Crystal record: TaTi3Se6Te2 (P-6m2)

TaTi3Se6Te2 was modelled from TaMo3Se6Te2 (P-6m2; itself made from MoSe2 by substitution) by replacing Mo by Ti.

VASP relaxed the cell in rev-vdW-DF2, with PBE PAW potentials (Ti_sv, Se, Te, Ta_pv), a 450 eV cutoff, Gaussian smearing of 0.1 eV. That geometry also served for the hybrid HSE06+D3(BJ) (VASP) and r2SCAN+D3(BJ) (GPAW).

Computing times, on virtual CPUs of a shared Intel Xeon server
Method | k-points | One run
rev-vdW-DF2 (VASP) | 11×11×1 | not given
r2SCAN+D3(BJ) (GPAW) | 11×11×1 | 2.1 min on 8 CPUs
OFR2 (VASP) | 11×11×1 | not given
HSE06+D3(BJ) (VASP) | 10×10×1 | not given
One run is the wall time to compute the 12-atom cell from scratch, at fixed geometry with those k-points, plus any analysis of its bands, orbitals and charges, which differs between methods. HSE06+D3(BJ) (VASP) takes its exact exchange from every second k-point along each axis.

HSE06+D3(BJ) tends to make a metal's bands too wide and its moments too large, so a GGA is often nearer to measurement. The density of states is a broadened average over interpolated bands, and can be 20% or more from the value at the Fermi level itself.

The crystal is hexagonal (P-6m2). Its primitive cell in extended XYZ format, in Å:
12
Lattice="3.5363 0 0 -1.7682 3.0626 0 0 0 25.5454" pbc="T T T"
Se 0 0 8.189
Se 0 0 5.005
Se 0 0 20.54
Se 0 2.042 14.365
Se 0 0 17.356
Se 0 2.042 11.18
Ti 0 2.042 6.608
Ti 0 2.042 18.937
Ti 0 0 12.773
Te 0 2.042 1.893
Te 0 2.042 23.653
Ta 0 0 0

Property | Method and value
Formation energy (eV/atom) | rev-vdW-DF2 gives −0.836
Volume per atom (Å³) | rev-vdW-DF2 gives 23.06
Density of states within 0.4 eV of E_F (states/eV per atom) | rev-vdW-DF2 gives 0.70, HSE06+D3(BJ) gives 0.42, r2SCAN+D3(BJ) gives 0.62

It has no band gap in rev-vdW-DF2, and the states at the Fermi level are mainly Ti d and Ta d. It has none in HSE06+D3(BJ) either.